Computed properties of Nb4Mo (R-3m)

Nb4Mo was derived from Ta4Mo (R-3m) by replacing Ta by Nb.

How was it computed?
The geometry is from r2SCAN (our DFT code, 500 eV cutoff) under symmetry constraints. Values from the hybrid HSE06 (our DFT code) and PBEsol (our DFT code) follow a separate relaxation.

Computing times, on virtual CPUs of a shared AMD EPYC server
Method | k-points | One run
r2SCAN (our DFT code) | 9×9×9 | 45 s on 1 CPU
PBEsol (our DFT code) | 9×9×9 | 37 s on 1 CPU
LAK (VASP) | 9×9×9 | not given
HSE06 (our DFT code) | 7×7×7 | 40 s on 4 CPUs
RPA@r2SCAN (VASP) | n/a | not given
One run is the wall time to compute the 5-atom cell from scratch, at fixed geometry with those k-points, plus any analysis of its bands, orbitals and charges, which differs between methods. The RPA's time for a cell covers about twenty starts of its program, on the primitive cell and several k-meshes, which count as one run.

r2SCAN: This metal's shear constants change too much with the k-mesh or smearing to give. HSE06 tends to make a metal's bands too wide and its moments too large, so a GGA is often nearer to measurement. The density of states is a broadened average over interpolated bands, and can be 20% or more from the value at the Fermi level itself.

Where are the atoms?
The crystal is trigonal (R-3m). Its primitive cell in POSCAR format:
Nb4Mo
1.0
2.2948 1.3249 4.782
-2.2948 1.3249 4.782
0 -2.6498 4.782
Mo Nb
1 4
Direct
0 0 0
0.1956 0.1956 0.1956
0.8044 0.8044 0.8044
0.3967 0.3967 0.3967
0.6033 0.6033 0.6033

What does the calculation predict?
Formation energy (eV/atom): r2SCAN gives −0.061, HSE06 gives −0.063, PBEsol gives −0.059
Volume per atom (Å³): r2SCAN gives 17.45, HSE06 gives 17.26, PBEsol gives 16.99
Bulk modulus (GPa): r2SCAN gives 192, PBEsol gives 200
Density of states at E_F (states/eV per atom): r2SCAN gives 1.02, HSE06 gives 0.78, PBEsol gives 1.04
Highest phonon at Γ (cm⁻¹): HSE06 gives 228, PBEsol gives 224

It has no band gap in r2SCAN, and the states at the Fermi level are mainly Nb d. It has none in HSE06 either.

What is known of its stability?
At 0 K, PBEsol finds no imaginary vibration at the zone centre, though HSE06 finds it unstable against strain. The RPA's numerical error is about 5 meV per atom in a crystal with a clear gap and 15 in one without, or at times three times that, so it doesn't resolve smaller differences. In RPA@r2SCAN (VASP), at the r2SCAN geometry, this crystal's formation energy from the elements is −0.053 eV/atom.